Relaxed structures: RuCoSi2

Hydrostatic pressure was applied to RuCoSi2. The atoms and the lattice relaxed at each pressure.

RuCoSi2 (P4/mmm), at 3 GPa, relaxed in PBEsol (VASP):
{"group": "P4/mmm", "cell": {"a": 2.864, "c": 5.505}, "sites": [["Co", "1d", 0.5, 0.5, 0.5], ["Ru", "1c", 0.5, 0.5, 0], ["Si", "2g", 0, 0, 0.2665]]}

RuCoSi2 (P4/mmm), at 6 GPa, relaxed in PBEsol (VASP):
{"group": "P4/mmm", "cell": {"a": 2.853, "c": 5.485}, "sites": [["Co", "1d", 0.5, 0.5, 0.5], ["Ru", "1c", 0.5, 0.5, 0], ["Si", "2g", 0, 0, 0.2667]]}

RuCoSi2 (P4/mmm), at 9 GPa, relaxed in PBEsol (VASP):
{"group": "P4/mmm", "cell": {"a": 2.843, "c": 5.466}, "sites": [["Co", "1d", 0.5, 0.5, 0.5], ["Ru", "1c", 0.5, 0.5, 0], ["Si", "2g", 0, 0, 0.2669]]}

RuCoSi2 (P4/mmm), at 12 GPa, relaxed in PBEsol (VASP):
{"group": "P4/mmm", "cell": {"a": 2.834, "c": 5.447}, "sites": [["Co", "1d", 0.5, 0.5, 0.5], ["Ru", "1c", 0.5, 0.5, 0], ["Si", "2g", 0, 0, 0.2671]]}
